Computed properties of Ga2B3NAs4 (R3m)

This crystal was derived from Ga2B3NP4 (R3m; itself made from BP by substitution) by replacing P by As.

We optimised the atoms and lattice with plane-wave r2SCAN in VASP, keeping the symmetry. For comparison we relaxed it with PBEsol (VASP).

Computing times, on virtual CPUs of a shared Intel Xeon server
Method | k-points | One run
r2SCAN (VASP) | 11×11×11 | 4 min on 4 CPUs
PBEsol (VASP) | 11×11×11 | 3.6 min on 2 CPUs
r2SCAN-L (VASP) | 11×11×11 | 3.1 min on 4 CPUs
One run is the wall time to compute the 10-atom cell from scratch, at fixed geometry with those k-points, plus any analysis of its bands, orbitals and charges, which differs between methods.

A machine-learned potential finds that this structure, once disturbed, distorts and gains at least 311 meV per atom. The density of states is a broadened average over interpolated bands, and can be 20% or more from the value at the Fermi level itself.

The crystal is trigonal (R3m). Its primitive cell in extended XYZ format, in Å:
10
Lattice="1.7656 3.0581 0 -1.7656 3.0581 0 0 -2.0387 14.5143" pbc="T T T"
B 0 0 0.519
B 0 4.077 5.352
B 0 2.039 2.55
N 0 2.039 1.024
As 0 4.077 13.017
As 0 2.039 9.55
As 0 0 6.016
As 0 4.077 3.28
Ga 0 2.039 11.937
Ga 0 0 8.44

In r2SCAN it is unstable against its elements.

Formation energy (eV/atom): r2SCAN gives 0.222, PBEsol gives 0.278
Volume per atom (Å³): r2SCAN gives 15.67, PBEsol gives 15.48
Density of states at E_F (states/eV per atom): r2SCAN gives 0.06, PBEsol gives 0.11

It has no band gap in r2SCAN. The machine-learned potential MACE-MPA-0 has no result, as it relaxes the crystal to another structure.